Computed properties of CaCuAu3Al8 (C2/m)

This crystal was derived from CaCu4Al8 (I4/mmm) by replacing 75% of the Cu by Au in an ordered pattern.

How was it computed?
r2SCAN: meta-GGA DFT (VASP), gave the structure
MACE-MPA-0: machine-learned potential, relaxed for itself

Computing times, on virtual CPUs of a shared Intel Xeon server
Method | k-points | One run
r2SCAN (VASP) | 7×7×7 | 5.7 min on 16 CPUs
MACE-MPA-0 | n/a | under 1 s on 1 CPU
One run is the wall time to compute the 13-atom cell from scratch, at fixed geometry with those k-points, plus any analysis of its bands, orbitals and charges, which differs between methods.

A machine-learned potential finds that this structure, once disturbed, distorts and gains at least 7 meV per atom. The density of states is a broadened average over interpolated bands, and can be 20% or more from the value at the Fermi level itself.

What does the calculation predict?
Property | Method and value
Formation energy (eV/atom) | r2SCAN gives −0.329, MACE-MPA-0 gives −0.307
Volume per atom (Å³) | r2SCAN gives 16.81, MACE-MPA-0 gives 17.24
Bulk modulus (GPa) | MACE-MPA-0 gives 100
Density of states within 0.4 eV of E_F (states/eV per atom) | r2SCAN gives 0.23

It has no band gap in r2SCAN.

What is known of its stability?
At 0 K, MACE-MPA-0 finds it unstable, with imaginary vibration at the zone centre (down to 45i cm⁻¹).

Where are the atoms?
The crystal is monoclinic (C2/m). Its primitive cell in POSCAR format:
CaCuAu3Al8
1.0
-4.5105 4.5105 2.7521
4.4893 -4.4893 2.6775
4.4822 4.461 -2.7148
Al Ca Au Cu
8 1 3 1
Direct
0.9797 0.3377 0.3473
0.0203 0.6623 0.6527
0.3676 0.0096 0.3473
0.6324 0.9904 0.6527
0.4959 0.2754 0.7862
0.5041 0.7246 0.2138
0.2902 0.5108 0.7862
0.7098 0.4892 0.2138
0 0 0
0.5 0.5 0.5
0 0 0.5
0 0.5 0
0.5 0 0